Relaxed structures: Ta3Nb3As2P4

One point defect at a time was put into Ta3Nb3As2P4: P vacancy (site 1 of 4); Nb-on-Ta antisite (next to 6 P). The perfect cell has 48 atoms. Its lattice was held, and the atoms relaxed.

Ta3Nb3As2P4 (Imm2), relaxed in r2SCAN:
{"group": "Imm2", "cell": {"a": 3.368, "b": 3.369, "c": 34.663}, "sites": [["As", "2a", 0, 0, 0.3071], ["As", "2b", 0, 0.5, 0.2208], ["Nb", "2a", 0, 0, 0.8367], ["Nb", "2b", 0, 0.5, 0.0819], ["Nb", "2b", 0, 0.5, 0.4185], ["P", "2a", 0, 0, 0.6369], ["P", "2a", 0, 0, 0.9734], ["P", "2b", 0, 0.5, 0.5548], ["P", "2b", 0, 0.5, 0.8914], ["Ta", "2a", 0, 0, 0.1633], ["Ta", "2a", 0, 0, 0.5002], ["Ta", "2b", 0, 0.5, 0.7499]]}

Ta3Nb3As2P4 (Imm2), relaxed in PBEsol:
{"group": "Imm2", "cell": {"a": 3.351, "b": 3.352, "c": 34.236}, "sites": [["As", "2a", 0, 0, 0.3074], ["As", "2b", 0, 0.5, 0.2208], ["Nb", "2a", 0, 0, 0.8368], ["Nb", "2b", 0, 0.5, 0.0817], ["Nb", "2b", 0, 0.5, 0.4183], ["P", "2a", 0, 0, 0.6367], ["P", "2a", 0, 0, 0.9734], ["P", "2b", 0, 0.5, 0.5549], ["P", "2b", 0, 0.5, 0.8916], ["Ta", "2a", 0, 0, 0.163], ["Ta", "2a", 0, 0, 0.5], ["Ta", "2b", 0, 0.5, 0.75]]}

A neutral P vacancy (site 1 of 4) in Ta3Nb3As2P4 (Imm2), 48-atom cell, relaxed in r2SCAN:
47
Lattice="0 6.7375 0 6.7369 -3.3687 0 -1.6842 -1.6844 -17.3315" pbc="T T T"
P 0.011 -1.684 -15.451
P 3.385 -1.684 -15.48
P -0.017 1.684 -15.48
P 3.357 1.684 -15.451
Nb 5.052 -3.365 -14.51
Nb 1.684 0 -14.513
Nb 5.053 -0.004 -14.51
Nb 1.684 3.369 -14.513
P 3.368 -3.368 -12.604
P 0.001 0.001 -12.603
P 3.368 -0.001 -12.604
P 0.001 3.368 -12.604
Ta 1.686 -1.684 -11.683
Ta 5.052 -1.684 -11.684
Ta 1.683 1.684 -11.683
Ta 5.052 1.684 -11.686
As 5.051 -3.369 -9.686
As 1.686 0 -9.685
As 5.052 0.001 -9.684
As 1.685 3.369 -9.683
Ta 3.369 -1.684 -8.663
Ta 0 1.682 -8.67
Ta 3.369 1.684 -8.663
Ta 0 5.055 -8.669
As 1.677 -1.681 -6.679
As 5.06 -1.688 -6.679
As 1.676 1.681 -6.679
As 5.06 1.688 -6.679
Nb 3.369 0 -5.657
Nb 3.368 3.369 -5.656
Nb 0 0 -5.632
Nb 0 3.369 -5.633
P 3.369 -1.684 -3.76
P 3.369 1.684 -3.76
P 0 1.722 -3.7
P 0 5.016 -3.7
Nb 1.692 0 -2.81
Nb 5.026 0 -2.797
Nb 1.711 3.369 -2.798
Nb 5.046 3.369 -2.81
P 0 0 -0.902
P 3.386 0 -0.908
P 3.351 3.369 -0.909
Ta 5.02 -1.708 -0.003
Ta 1.717 1.661 -0.003
Ta 5.02 1.708 -0.003
Ta 1.716 5.076 -0.003

A neutral P vacancy (site 1 of 4) in Ta3Nb3As2P4 (Imm2), 48-atom cell, relaxed in PBEsol:
47
Lattice="0 6.705 0 6.7027 -3.3525 0 -1.6757 -1.6763 -17.118" pbc="T T T"
P 0.01 -1.676 -15.265
P 3.366 -1.676 -15.279
P -0.015 1.676 -15.279
P 3.342 1.676 -15.265
Nb 5.027 -3.351 -14.336
Nb 1.675 0 -14.342
Nb 5.027 -0.001 -14.337
Nb 1.676 3.352 -14.342
P 3.35 -3.353 -12.453
P 0.001 0 -12.452
P 3.35 0 -12.453
P 0.001 3.353 -12.452
Ta 1.677 -1.676 -11.546
Ta 5.027 -1.676 -11.547
Ta 1.674 1.676 -11.546
Ta 5.027 1.676 -11.549
As 5.025 -3.353 -9.566
As 1.678 0 -9.564
As 5.027 0.001 -9.564
As 1.676 3.352 -9.563
Ta 3.352 -1.676 -8.554
Ta 0 1.674 -8.56
Ta 3.351 1.676 -8.554
Ta 0 5.031 -8.56
As 1.669 -1.672 -6.585
As 5.034 -1.68 -6.585
As 1.668 1.672 -6.585
As 5.034 1.68 -6.585
Nb 0 0 -5.558
Nb 3.353 0 -5.583
Nb 0 3.353 -5.562
Nb 3.35 3.353 -5.583
P 3.352 -1.676 -3.703
P 3.352 1.676 -3.704
P 0 1.711 -3.65
P 0 4.994 -3.65
Nb 1.683 0 -2.782
Nb 5.005 0 -2.761
Nb 1.698 3.353 -2.761
Nb 5.02 3.353 -2.782
P 0 0 -0.893
P 3.359 0 -0.895
P 3.343 3.352 -0.895
Ta 5.003 -1.687 -0.012
Ta 1.699 1.665 -0.013
Ta 5.003 1.687 -0.012
Ta 1.699 5.039 -0.013

A neutral Nb-on-Ta antisite (next to 6 P) in Ta3Nb3As2P4 (Imm2), 48-atom cell, relaxed in r2SCAN:
48
Lattice="0 6.7375 0 6.7369 -3.3687 0 -1.6842 -1.6844 -17.3315" pbc="T T T"
Ta 3.371 -3.369 -17.328
Ta 0 0 -17.326
Ta 3.366 0 -17.328
Nb 0 3.369 -17.323
P 0 -1.681 -15.428
P 3.368 -1.684 -15.434
P 0 1.681 -15.428
P 3.368 1.684 -15.434
Nb 5.052 -3.369 -14.491
Nb 1.685 0 -14.491
Nb 5.055 0 -14.491
Nb 1.682 3.369 -14.491
P 3.368 -3.369 -12.587
P 0 0 -12.586
P 3.369 0 -12.587
P 0 3.369 -12.586
Ta 1.685 -1.684 -11.671
Ta 5.052 -1.684 -11.671
Ta 1.685 1.684 -11.671
Ta 5.052 1.684 -11.671
As 5.053 -3.369 -9.679
As 1.684 0 -9.679
As 5.053 0 -9.679
As 1.684 3.369 -9.679
Ta 3.369 -1.684 -8.668
Ta 0 1.684 -8.668
Ta 3.368 1.684 -8.668
Ta 0 5.053 -8.668
As 1.684 -1.684 -6.687
As 5.053 -1.684 -6.687
As 1.684 1.684 -6.687
As 5.052 1.684 -6.687
Nb 0 0 -5.66
Nb 3.368 0 -5.66
Nb 0 3.369 -5.66
Nb 3.368 3.369 -5.66
P 3.367 -1.684 -3.764
P -0.001 1.684 -3.766
P 3.369 1.684 -3.766
P 0.001 5.053 -3.764
Nb 1.684 0.004 -2.827
Nb 5.053 0 -2.829
Nb 1.684 3.365 -2.827
Nb 5.053 3.369 -2.829
P -0.002 0.002 -0.924
P 3.37 0.002 -0.924
P -0.002 3.367 -0.924
P 3.37 3.367 -0.924

A neutral Nb-on-Ta antisite (next to 6 P) in Ta3Nb3As2P4 (Imm2), 48-atom cell, relaxed in PBEsol:
48
Lattice="0 6.705 0 6.7027 -3.3525 0 -1.6757 -1.6763 -17.118" pbc="T T T"
Nb 0 3.353 -17.115
P 0 -1.674 -15.236
P 3.351 -1.676 -15.24
P 0 1.674 -15.236
P 3.351 1.676 -15.24
Nb 5.027 -3.353 -14.32
Nb 1.676 0 -14.32
Nb 5.029 0 -14.32
Nb 1.674 3.352 -14.32
P 3.351 -3.353 -12.437
P 0 0 -12.437
P 3.351 0 -12.437
P 0 3.352 -12.436
Ta 1.676 -1.676 -11.536
Ta 5.027 -1.676 -11.536
Ta 1.676 1.676 -11.536
Ta 5.027 1.676 -11.536
As 5.027 -3.353 -9.559
As 1.676 0 -9.559
As 5.027 0 -9.559
As 1.676 3.353 -9.559
Ta 3.352 -1.676 -8.56
Ta 0 1.676 -8.56
Ta 3.351 1.676 -8.559
Ta 0 5.029 -8.56
As 1.676 -1.676 -6.593
As 5.027 -1.676 -6.593
As 1.676 1.676 -6.593
As 5.027 1.676 -6.593
Nb 0 0 -5.586
Nb 3.351 0 -5.586
Nb 0 3.353 -5.586
Nb 3.351 3.353 -5.586
P 3.35 -1.676 -3.71
P -0.001 1.676 -3.712
P 3.352 1.676 -3.712
P 0.001 5.029 -3.71
Nb 1.676 0.003 -2.796
Nb 5.027 0 -2.797
Nb 1.676 3.35 -2.796
Nb 5.027 3.352 -2.797
P -0.001 0 -0.912
P 3.352 0 -0.912
P -0.001 3.353 -0.912
P 3.352 3.353 -0.912
Ta 5.03 -1.676 -0.001
Ta 1.675 1.676 -0.001
Ta 5.024 1.676 -0.001
